Sc2V2NiCu (P4/mmm)

This crystal was modelled from Sc2V2NiAg (P4/mmm; itself made from Ti4AgCu by substitution) by replacing Ag by Cu.

Method
Structure relaxed by PBEsol in the program VASP.

Computing times, on virtual CPUs of a shared server
Method | k-points | One run
PBEsol (VASP) | 14×14×4 | 1.8 min on 2 CPUs
One run is the wall time to compute the 6-atom cell from scratch, at fixed geometry with those k-points, plus any analysis of its bands, orbitals and charges, which differs between methods.

A machine-learned potential finds that this structure, once disturbed, distorts and gains at least 26 meV per atom. The density of states is a broadened average over interpolated bands, and can be 20% or more from the value at the Fermi level itself. The properties listed below are for a state with no moment on Ni.

Properties
Formation energy (eV/atom): PBEsol gives 0.022
Volume per atom (Å³): PBEsol gives 15.04
Density of states at E_F (states/eV per atom): PBEsol gives 0.92

It has no band gap in PBEsol. The machine-learned potential MACE-MPA-0 has no result, as it relaxes the parent to another structure.

Stability
In PBEsol it is unstable against its elements.

Structure
The crystal is tetragonal (P4/mmm). Its primitive cell in fractional coordinates:
a, b, c = 2.95, 2.95, 10.364 Å; α, β, γ = 90°, 90°, 90°
Sc 0.5 0.5 0.1786
Sc 0.5 0.5 0.8214
V 0 0 0.6351
V 0 0 0.3649
Ni 0.5 0.5 0.5
Cu 0 0 0